Relaxed structures: VHfTaC3

Films of VHfTaC3 with (100) faces were cut to different thicknesses. Each has the bulk's composition, and bare surfaces. The in-plane lattice was held at the bulk's, and all atoms relaxed.

VHfTaC3 (I4mm), relaxed in r2SCAN+rVV10:
{"group": "I4mm", "cell": {"a": 3.14, "c": 13.225}, "sites": [["C", "2a", 0, 0, 0.1694], ["C", "2a", 0, 0, 0.5026], ["C", "2a", 0, 0, 0.8277], ["Hf", "2a", 0, 0, 0.0036], ["Ta", "2a", 0, 0, 0.3299], ["V", "2a", 0, 0, 0.6668]]}

The (100) surface of VHfTaC3 (I4mm), 4.7 Å film, relaxed in r2SCAN:
18
Lattice="13.2523 0 0 0 3.1463 0 0 0 16.1264" pbc="T T F"
C 13.176 1.573 6.432
C 4.258 1.573 6.519
Hf 6.666 1.573 6.545
C 8.886 1.573 6.569
Ta 11.049 1.573 6.652
V 2.316 1.573 6.821
Hf 0.034 0 8.063
C 2.247 0 8.063
Ta 4.408 0 8.063
C 6.672 0 8.063
V 8.852 0 8.063
C 10.981 0 8.063
V 2.316 1.573 9.306
Ta 11.049 1.573 9.474
C 4.258 1.573 9.607
Hf 6.666 1.573 9.581
C 8.886 1.573 9.557
C 13.176 1.573 9.695

The (100) surface of VHfTaC3 (I4mm), 4.7 Å film, relaxed in PBEsol:
18
Lattice="13.1613 0 0 0 3.1264 0 0 0 16.1264" pbc="T T F"
C 0.005 1.563 6.439
C 4.221 1.563 6.526
Hf 6.609 1.563 6.548
C 8.838 1.563 6.587
Ta 10.97 1.563 6.648
V 2.243 1.563 6.804
Hf 0.034 0 8.063
C 2.22 0 8.063
Ta 4.362 0 8.063
C 6.623 0 8.063
V 8.787 0 8.063
C 10.912 0 8.063
V 2.243 1.563 9.322
C 8.838 1.563 9.539
Ta 10.97 1.563 9.479
C 4.221 1.563 9.601
Hf 6.609 1.563 9.578
C 0.005 1.563 9.688

The (100) surface of VHfTaC3 (I4mm), 4.7 Å film, relaxed in r2SCAN+rVV10:
18
Lattice="13.2254 0 0 0 3.1402 0 0 0 16.1264" pbc="T T F"
C 13.171 1.57 6.43
C 4.246 1.57 6.519
Hf 6.649 1.57 6.544
C 8.871 1.57 6.571
Ta 11.028 1.57 6.651
V 2.295 1.57 6.816
Hf 0.035 0 8.063
C 2.238 0 8.063
Ta 4.393 0 8.063
C 6.657 0 8.063
V 8.835 0 8.063
C 10.962 0 8.063
V 2.295 1.57 9.311
Ta 11.028 1.57 9.475
C 4.246 1.57 9.607
Hf 6.649 1.57 9.582
C 8.871 1.57 9.555
C 13.171 1.57 9.696

The (100) surface of VHfTaC3 (I4mm), 6.3 Å film, relaxed in r2SCAN:
24
Lattice="13.2523 0 0 0 3.1463 0 0 0 17.6896" pbc="T T F"
Hf 6.704 1.573 6.44
C 4.248 1.573 6.502
C 8.936 1.573 6.538
C 0.119 1.573 6.56
Ta 11.026 1.573 6.74
V 2.114 1.573 6.89
Ta 4.36 0 7.85
C 6.66 0 7.852
V 8.864 0 7.965
Hf 0.023 0 8.108
C 2.211 0 8.102
C 10.997 0 8.071
C 4.371 1.573 9.618
Hf 6.649 1.573 9.581
C 8.837 1.573 9.587
V 2.238 1.573 9.725
C 0.034 1.573 9.838
Ta 10.986 1.573 9.84
V 8.74 0 10.799
Ta 4.4 0 10.949
C 6.745 0 11.13
Hf 0.078 0 11.25
C 2.309 0 11.151
C 10.874 0 11.188

The (100) surface of VHfTaC3 (I4mm), 6.3 Å film, relaxed in PBEsol:
24
Lattice="13.1613 0 0 0 3.1264 0 0 0 17.6896" pbc="T T F"
Hf 6.635 1.563 6.446
C 4.201 1.563 6.517
C 0.109 1.563 6.558
C 8.864 1.563 6.559
Ta 10.967 1.563 6.731
V 2.132 1.563 6.905
Ta 4.342 0 7.905
C 6.615 0 7.873
V 8.797 0 7.965
Hf 0.024 0 8.114
C 2.2 0 8.125
C 10.921 0 8.081
C 4.341 1.563 9.609
Hf 6.605 1.563 9.575
C 8.781 1.563 9.565
V 2.216 1.563 9.725
C 0.034 1.563 9.816
Ta 10.922 1.563 9.785
V 8.713 0 10.785
Ta 4.386 0 10.958
C 2.283 0 11.13
C 6.689 0 11.132
Hf 0.054 0 11.244
C 10.782 0 11.173

The (100) surface of VHfTaC3 (I4mm), 6.3 Å film, relaxed in r2SCAN+rVV10:
24
Lattice="13.2254 0 0 0 3.1402 0 0 0 17.6896" pbc="T T F"
Hf 6.684 1.57 6.439
C 4.241 1.57 6.504
C 8.916 1.57 6.539
C 0.119 1.57 6.557
Ta 11.005 1.57 6.737
V 2.114 1.57 6.891
Ta 4.354 0 7.861
C 6.647 0 7.857
V 8.844 0 7.969
Hf 0.022 0 8.111
C 2.207 0 8.108
C 10.974 0 8.073
C 4.361 1.57 9.616
Hf 6.635 1.57 9.579
C 8.82 1.57 9.582
V 2.231 1.57 9.721
C 0.034 1.57 9.833
Ta 10.967 1.57 9.829
V 8.726 0 10.798
Ta 4.393 0 10.953
C 6.732 0 11.133
C 2.303 0 11.151
C 10.854 0 11.185
Hf 0.072 0 11.251

The (100) surface of VHfTaC3 (I4mm), 7.8 Å film, relaxed in r2SCAN:
30
Lattice="13.2523 0 0 0 3.1463 0 0 0 19.2528" pbc="T T F"
C 13.198 1.573 6.434
Hf 6.606 1.573 6.495
C 4.252 1.573 6.555
C 8.863 1.573 6.592
Ta 11.099 1.573 6.66
V 2.289 1.573 6.867
V 8.843 0 7.812
C 6.658 0 7.94
Hf 0.047 0 8.025
Ta 4.394 0 8.042
C 10.975 0 8.032
C 2.249 0 8.067
C 0.056 1.573 9.626
V 2.249 1.573 9.626
C 4.39 1.573 9.626
Hf 6.722 1.573 9.626
C 8.875 1.573 9.626
Ta 10.919 1.573 9.626
Hf 0.047 0 11.228
C 2.249 0 11.186
Ta 4.394 0 11.211
C 10.975 0 11.221
C 6.658 0 11.313
V 8.843 0 11.441
V 2.289 1.573 12.385
Ta 11.099 1.573 12.592
C 4.252 1.573 12.698
C 8.863 1.573 12.66
Hf 6.606 1.573 12.758
C 13.198 1.573 12.818

The (100) surface of VHfTaC3 (I4mm), 7.8 Å film, relaxed in PBEsol:
30
Lattice="13.1613 0 0 0 3.1264 0 0 0 19.2528" pbc="T T F"
C 0.004 1.563 6.447
Hf 6.571 1.563 6.512
C 4.216 1.563 6.561
C 8.818 1.563 6.62
Ta 11.007 1.563 6.678
V 2.235 1.563 6.882
V 8.779 0 7.882
Hf 0.04 0 8.038
Ta 4.363 0 8.039
C 6.616 0 7.959
C 10.902 0 8.045
C 2.226 0 8.099
C 0.044 1.563 9.626
V 2.228 1.563 9.626
C 4.349 1.563 9.626
Hf 6.655 1.563 9.626
C 8.81 1.563 9.626
Ta 10.875 1.563 9.626
Hf 0.04 0 11.215
C 2.226 0 11.154
Ta 4.363 0 11.214
C 10.902 0 11.207
C 6.616 0 11.293
V 8.779 0 11.371
V 2.235 1.563 12.371
C 8.818 1.563 12.633
Ta 11.007 1.563 12.575
C 4.216 1.563 12.692
Hf 6.571 1.563 12.741
C 0.004 1.563 12.806

The (100) surface of VHfTaC3 (I4mm), 7.8 Å film, relaxed in r2SCAN+rVV10:
30
Lattice="13.2254 0 0 0 3.1402 0 0 0 19.2528" pbc="T T F"
C 13.185 1.57 6.435
Hf 6.595 1.57 6.497
C 4.242 1.57 6.555
C 8.848 1.57 6.6
Ta 11.073 1.57 6.663
V 2.276 1.57 6.868
V 8.825 0 7.832
C 6.644 0 7.945
Hf 0.045 0 8.028
Ta 4.385 0 8.042
C 10.955 0 8.035
C 2.242 0 8.073
C 0.052 1.57 9.626
V 2.242 1.57 9.626
C 4.379 1.57 9.626
Hf 6.703 1.57 9.626
C 8.856 1.57 9.626
Ta 10.906 1.57 9.626
Hf 0.045 0 11.224
C 2.242 0 11.18
Ta 4.385 0 11.211
C 10.955 0 11.217
C 6.644 0 11.308
V 8.825 0 11.421
V 2.276 1.57 12.385
Ta 11.073 1.57 12.59
C 4.242 1.57 12.698
C 8.848 1.57 12.653
Hf 6.595 1.57 12.756
C 13.185 1.57 12.817

The (100) surface of VHfTaC3 (I4mm), 9.4 Å film, relaxed in r2SCAN:
36
Lattice="13.2523 0 0 0 3.1463 0 0 0 20.816" pbc="T T F"
C 13.153 1.573 6.411
C 4.262 1.573 6.547
Hf 6.582 1.573 6.483
C 8.846 1.573 6.596
Ta 11.094 1.573 6.64
V 2.334 1.573 6.837
V 8.831 0 7.786
C 6.644 0 7.922
Hf 0.057 0 7.962
C 2.254 0 8.048
C 10.978 0 8.021
Ta 4.392 0 8.08
C 0.071 1.573 9.621
V 2.234 1.573 9.597
Ta 10.961 1.573 9.625
C 4.36 1.573 9.652
Hf 6.709 1.573 9.658
C 8.883 1.573 9.66
Hf 0.083 0 11.158
C 2.256 0 11.156
Ta 4.335 0 11.191
C 6.697 0 11.195
V 8.861 0 11.219
C 10.987 0 11.164
Ta 11.018 1.573 12.736
C 4.352 1.573 12.795
C 8.88 1.573 12.768
C 0.017 1.573 12.894
Hf 6.683 1.573 12.854
V 2.205 1.573 13.03
V 8.96 0 13.979
C 2.219 0 14.22
Ta 4.468 0 14.176
C 10.888 0 14.268
Hf 13.208 0 14.333
C 6.527 0 14.405

The (100) surface of VHfTaC3 (I4mm), 9.4 Å film, relaxed in PBEsol:
36
Lattice="13.1613 0 0 0 3.1264 0 0 0 20.816" pbc="T T F"
C 13.13 1.563 6.444
Hf 6.555 1.563 6.489
C 4.214 1.563 6.559
C 8.806 1.563 6.625
Ta 11.012 1.563 6.666
V 2.261 1.563 6.87
C 6.602 0 7.936
V 8.778 0 7.865
Hf 0.047 0 8.013
C 10.909 0 8.045
C 2.227 0 8.094
Ta 4.357 0 8.069
C 0.06 1.563 9.641
V 2.213 1.563 9.626
C 4.327 1.563 9.643
Hf 6.646 1.563 9.631
C 8.817 1.563 9.644
Ta 10.908 1.563 9.636
Hf 0.065 0 11.185
C 2.237 0 11.172
Ta 4.327 0 11.18
C 6.641 0 11.175
V 8.793 0 11.19
C 10.908 0 11.173
C 8.807 1.563 12.722
Ta 10.938 1.563 12.747
C 4.329 1.563 12.771
Hf 6.628 1.563 12.802
C 0.022 1.563 12.88
V 2.197 1.563 12.951
V 8.842 0 13.946
Ta 4.431 0 14.15
C 2.226 0 14.191
C 10.795 0 14.257
Hf 13.136 0 14.327
C 6.549 0 14.372

The (100) surface of VHfTaC3 (I4mm), 9.4 Å film, relaxed in r2SCAN+rVV10:
36
Lattice="13.2254 0 0 0 3.1402 0 0 0 20.816" pbc="T T F"
C 13.142 1.57 6.419
C 4.249 1.57 6.549
Hf 6.572 1.57 6.482
C 8.833 1.57 6.604
Ta 11.073 1.57 6.645
V 2.315 1.57 6.844
V 8.816 0 7.805
C 6.63 0 7.924
Hf 0.055 0 7.976
C 10.958 0 8.027
C 2.246 0 8.059
Ta 4.381 0 8.079
C 0.068 1.57 9.628
V 2.227 1.57 9.606
C 4.351 1.57 9.65
Ta 10.945 1.57 9.627
Hf 6.691 1.57 9.651
C 8.863 1.57 9.655
Hf 0.079 0 11.165
C 2.251 0 11.161
Ta 4.332 0 11.189
C 6.681 0 11.188
V 8.84 0 11.21
C 10.964 0 11.166
Ta 10.994 1.57 12.737
C 4.345 1.57 12.789
Hf 6.667 1.57 12.84
C 8.859 1.57 12.757
C 0.017 1.57 12.892
V 2.203 1.57 13.011
V 8.928 0 13.972
C 2.22 0 14.212
Ta 4.46 0 14.171
C 10.862 0 14.267
Hf 13.184 0 14.334
C 6.53 0 14.397
